Relaxed structures: YSc3B8

In YSc3B8, one B atom in 16 (site 1 of 2) was replaced by C, N or S. All runs used one cell of 24 atoms, in which the atoms and the lattice relaxed.

C substituting for B (site 1 of 2) in YSc3B8 (P6/mmm), 1 in 16, relaxed in r2SCAN (VASP):
{"group": "P-6m2", "cell": {"a": 6.321, "c": 7.267}, "sites": [["B", "1b", 0, 0, 0.5], ["B", "1e", "2/3", "1/3", 0], ["B", "1f", "2/3", "1/3", 0.5], ["B", "3j", 0.1593, 0.3185, 0], ["B", "3j", 0.5055, 0.0111, 0], ["B", "3k", 0.1632, 0.3264, 0.5], ["B", "3k", 0.5039, 0.0077, 0.5], ["C", "1a", 0, 0, 0], ["Sc", "6n", 0.332, 0.166, 0.2513], ["Y", "2h", "1/3", "2/3", 0.2502]]}

C substituting for B (site 1 of 2) in YSc3B8 (P6/mmm), 1 in 16, relaxed in PBEsol (GPAW):
{"group": "P-6m2", "cell": {"a": 6.276, "c": 7.167}, "sites": [["B", "1b", 0, 0, 0.5], ["B", "1e", "2/3", "1/3", 0], ["B", "1f", "2/3", "1/3", 0.5], ["B", "3j", 0.1592, 0.3183, 0], ["B", "3j", 0.505, 0.0099, 0], ["B", "3k", 0.1635, 0.3271, 0.5], ["B", "3k", 0.5035, 0.0071, 0.5], ["C", "1a", 0, 0, 0], ["Sc", "6n", 0.332, 0.166, 0.2511], ["Y", "2h", "1/3", "2/3", 0.25]]}

N substituting for B (site 1 of 2) in YSc3B8 (P6/mmm), 1 in 16, relaxed in r2SCAN (VASP):
{"group": "P-6m2", "cell": {"a": 6.305, "c": 7.273}, "sites": [["B", "1b", 0, 0, 0.5], ["B", "1e", "2/3", "1/3", 0], ["B", "1f", "2/3", "1/3", 0.5], ["B", "3j", 0.1635, 0.327, 0], ["B", "3j", 0.506, 0.0121, 0], ["B", "3k", 0.1627, 0.3254, 0.5], ["B", "3k", 0.5046, 0.0092, 0.5], ["N", "1a", 0, 0, 0], ["Sc", "6n", 0.3307, 0.1653, 0.2523], ["Y", "2h", "1/3", "2/3", 0.2527]]}

N substituting for B (site 1 of 2) in YSc3B8 (P6/mmm), 1 in 16, relaxed in PBEsol (GPAW):
{"group": "P-6m2", "cell": {"a": 6.258, "c": 7.174}, "sites": [["B", "1b", 0, 0, 0.5], ["B", "1e", "2/3", "1/3", 0], ["B", "1f", "2/3", "1/3", 0.5], ["B", "3j", 0.162, 0.324, 0], ["B", "3j", 0.5057, 0.0113, 0], ["B", "3k", 0.1632, 0.3265, 0.5], ["B", "3k", 0.5041, 0.0081, 0.5], ["N", "1a", 0, 0, 0], ["Sc", "6n", 0.3311, 0.1655, 0.2523], ["Y", "2h", "1/3", "2/3", 0.2517]]}

S substituting for B (site 1 of 2) in YSc3B8 (P6/mmm), 1 in 16, relaxed in r2SCAN (VASP):
{"group": "P-6m2", "cell": {"a": 6.39, "c": 7.352}, "sites": [["B", "1b", 0, 0, 0.5], ["B", "1e", "2/3", "1/3", 0], ["B", "1f", "2/3", "1/3", 0.5], ["B", "3j", 0.1783, 0.3566, 0], ["B", "3j", 0.5039, 0.0078, 0], ["B", "3k", 0.1622, 0.3245, 0.5], ["B", "3k", 0.5045, 0.0089, 0.5], ["S", "1a", 0, 0, 0], ["Sc", "6n", 0.337, 0.1685, 0.2566], ["Y", "2h", "1/3", "2/3", 0.2578]]}

S substituting for B (site 1 of 2) in YSc3B8 (P6/mmm), 1 in 16, relaxed in PBEsol (GPAW):
{"group": "P-6m2", "cell": {"a": 6.346, "c": 7.241}, "sites": [["B", "1b", 0, 0, 0.5], ["B", "1e", "2/3", "1/3", 0], ["B", "1f", "2/3", "1/3", 0.5], ["B", "3j", 0.1775, 0.3551, 0], ["B", "3j", 0.504, 0.0079, 0], ["B", "3k", 0.1626, 0.3253, 0.5], ["B", "3k", 0.5041, 0.0081, 0.5], ["S", "1a", 0, 0, 0], ["Sc", "6n", 0.3367, 0.1684, 0.2559], ["Y", "2h", "1/3", "2/3", 0.2571]]}
